Relaxed structures: YNbO4

Films of YNbO4 with (010) faces were cut to different thicknesses. Each has the bulk's composition, and bare surfaces. The in-plane lattice was held at the bulk's, and all atoms relaxed.

The (010) surface of YNbO4 (C2/c), 5.5 Å film, relaxed in PBE (VASP):
12
Lattice="5.3191 0.0002 0 -0.3397 5.1163 0 0 0 17.8087" pbc="T T F"
O 3.69 2.857 6.562
O 1.12 4.818 6.562
Nb 2.405 3.837 7.458
Y -0.085 1.279 7.568
O 3.67 0.053 8.44
O 1.479 2.506 8.44
O 1.011 0.053 9.369
O 4.139 2.506 9.369
Y 2.575 1.279 10.241
Nb -0.255 3.837 10.351
O 1.03 2.857 11.247
O 3.779 4.818 11.247

The (010) surface of YNbO4 (C2/c), 11.1 Å film, relaxed in PBE (VASP):
24
Lattice="5.3191 0.0002 0 -0.3397 5.1163 0 0 0 23.3538" pbc="T T F"
O 3.708 2.892 6.556
O 1.101 4.783 6.556
Nb 2.405 3.837 7.459
Y -0.085 1.279 7.559
O 3.609 0.112 8.424
O 1.54 2.446 8.424
O 4.234 2.61 9.349
O 0.576 5.065 9.349
Y 2.575 1.279 10.24
Nb -0.255 3.837 10.477
O 1.128 2.79 11.302
O 3.681 4.885 11.302
O 1.298 0.232 12.052
O 3.851 2.327 12.052
Nb -0.085 1.279 12.877
Y 2.405 3.837 13.113
O 4.404 0.052 14.005
O 0.745 2.507 14.005
O 3.439 2.67 14.929
O 1.37 5.004 14.929
Y -0.255 3.837 15.795
Nb 2.575 1.279 15.895
O 3.878 0.334 16.798
O 1.271 2.225 16.798

The (010) surface of YNbO4 (C2/c), 16.6 Å film, relaxed in PBE (VASP):
36
Lattice="5.3191 0.0002 0 -0.3397 5.1163 0 0 0 28.8988" pbc="T T F"
O 3.708 2.892 6.553
O 1.101 4.783 6.553
Nb 2.405 3.837 7.456
Y -0.085 1.279 7.558
O 3.609 0.111 8.423
O 1.54 2.447 8.423
O 4.236 2.608 9.346
O 0.573 5.066 9.346
Y 2.575 1.279 10.24
Nb -0.255 3.837 10.473
O 1.131 2.799 11.302
O 3.679 4.876 11.302
O 1.306 0.247 12.046
O 3.843 2.311 12.046
Nb -0.085 1.279 12.881
Y 2.405 3.837 13.097
O 4.468 0.001 13.998
O 0.682 2.557 13.998
O 1.808 0.001 14.901
O 3.341 2.558 14.901
Y -0.255 3.837 15.802
Nb 2.575 1.279 16.018
O 3.965 0.247 16.853
O 1.184 2.311 16.853
O 3.791 2.799 17.597
O 1.019 4.876 17.597
Nb 2.405 3.837 18.426
Y -0.085 1.279 18.659
O 1.577 2.608 19.553
O 3.233 5.067 19.553
O 0.949 0.111 20.475
O 4.2 2.447 20.475
Y 2.575 1.279 21.341
Nb -0.255 3.837 21.443
O 1.049 2.891 22.345
O 3.761 4.783 22.345
